Relaxed structures: TaW3S2Se6

One point defect at a time was put into TaW3S2Se6: Se vacancy (site 2 of 6); Ta-on-W antisite (site 2 of 3). The perfect cell has 36 atoms. Its lattice was held, and the atoms relaxed.

A neutral Se vacancy (site 2 of 6) in TaW3S2Se6 (P3m1), 36-atom cell, relaxed in r2SCAN+D3(BJ) (VASP):
{"group": "P31m", "cell": {"a": 5.722, "c": 25.683}, "sites": [["S", "1a", 0, 0, 0.0628], ["S", "1a", 0, 0, 0.5633], ["S", "2b", "1/3", "2/3", 0.0628], ["S", "2b", "1/3", "2/3", 0.5636], ["Se", "1a", 0, 0, 0.1866], ["Se", "2b", "1/3", "2/3", 0.1866], ["Se", "2b", "1/3", "2/3", 0.6868], ["Se", "3c", 0, 0.6665, 0.9423], ["Se", "3c", 0, 0.6666, 0.3119], ["Se", "3c", 0, 0.6668, 0.4414], ["Se", "3c", 0, 0.667, 0.8091], ["Ta", "1a", 0, 0, 0.8759], ["Ta", "2b", "1/3", "2/3", 0.8758], ["W", "1a", 0, 0, 0.3766], ["W", "2b", "1/3", "2/3", 0.3767], ["W", "3c", 0, 0.6667, 0.1213], ["W", "3c", 0, 0.6746, 0.6217]]}

A neutral Se vacancy (site 2 of 6) in TaW3S2Se6 (P3m1), 36-atom cell, relaxed in rev-vdW-DF2 (VASP):
{"group": "P31m", "cell": {"a": 5.722, "c": 25.699}, "sites": [["S", "1a", 0, 0, 0.0622], ["S", "1a", 0, 0, 0.5623], ["S", "2b", "1/3", "2/3", 0.0622], ["S", "2b", "1/3", "2/3", 0.563], ["Se", "1a", 0, 0, 0.1873], ["Se", "2b", "1/3", "2/3", 0.1873], ["Se", "2b", "1/3", "2/3", 0.6874], ["Se", "3c", 0, 0.6665, 0.9433], ["Se", "3c", 0, 0.6666, 0.3111], ["Se", "3c", 0, 0.6668, 0.4423], ["Se", "3c", 0, 0.667, 0.8083], ["Ta", "1a", 0, 0, 0.876], ["Ta", "2b", "1/3", "2/3", 0.8759], ["W", "1a", 0, 0, 0.3767], ["W", "2b", "1/3", "2/3", 0.3767], ["W", "3c", 0, 0.6667, 0.1212], ["W", "3c", 0, 0.6748, 0.6215]]}

A neutral Ta-on-W antisite (site 2 of 3) in TaW3S2Se6 (P3m1), 36-atom cell, relaxed in r2SCAN+D3(BJ) (VASP):
{"group": "P31m", "cell": {"a": 5.722, "c": 25.683}, "sites": [["S", "3c", 0, 0.3333, 0.5628], ["S", "3c", 0, 0.34, 0.0628], ["Se", "1a", 0, 0, 0.3114], ["Se", "1a", 0, 0, 0.441], ["Se", "1a", 0, 0, 0.81], ["Se", "1a", 0, 0, 0.9431], ["Se", "2b", "1/3", "2/3", 0.3114], ["Se", "2b", "1/3", "2/3", 0.441], ["Se", "2b", "1/3", "2/3", 0.8099], ["Se", "2b", "1/3", "2/3", 0.9431], ["Se", "3c", 0, 0.3333, 0.6865], ["Se", "3c", 0, 0.3378, 0.187], ["Ta", "1a", 0, 0, 0.1209], ["Ta", "3c", 0, 0.3334, 0.8766], ["W", "1a", 0, 0, 0.6213], ["W", "2b", "1/3", "2/3", 0.1214], ["W", "2b", "1/3", "2/3", 0.6213], ["W", "3c", 0, 0.3333, 0.3762]]}

A neutral Ta-on-W antisite (site 2 of 3) in TaW3S2Se6 (P3m1), 36-atom cell, relaxed in rev-vdW-DF2 (VASP):
{"group": "P31m", "cell": {"a": 5.722, "c": 25.699}, "sites": [["S", "3c", 0, 0.3333, 0.5621], ["S", "3c", 0, 0.3399, 0.0621], ["Se", "1a", 0, 0, 0.3107], ["Se", "1a", 0, 0, 0.4419], ["Se", "1a", 0, 0, 0.8089], ["Se", "1a", 0, 0, 0.9439], ["Se", "2b", "1/3", "2/3", 0.3107], ["Se", "2b", "1/3", "2/3", 0.4419], ["Se", "2b", "1/3", "2/3", 0.8089], ["Se", "2b", "1/3", "2/3", 0.944], ["Se", "3c", 0, 0.3333, 0.6873], ["Se", "3c", 0, 0.3377, 0.1879], ["Ta", "1a", 0, 0, 0.1209], ["Ta", "3c", 0, 0.3335, 0.8765], ["W", "1a", 0, 0, 0.6211], ["W", "2b", "1/3", "2/3", 0.1213], ["W", "2b", "1/3", "2/3", 0.6211], ["W", "3c", 0, 0.3333, 0.3763]]}
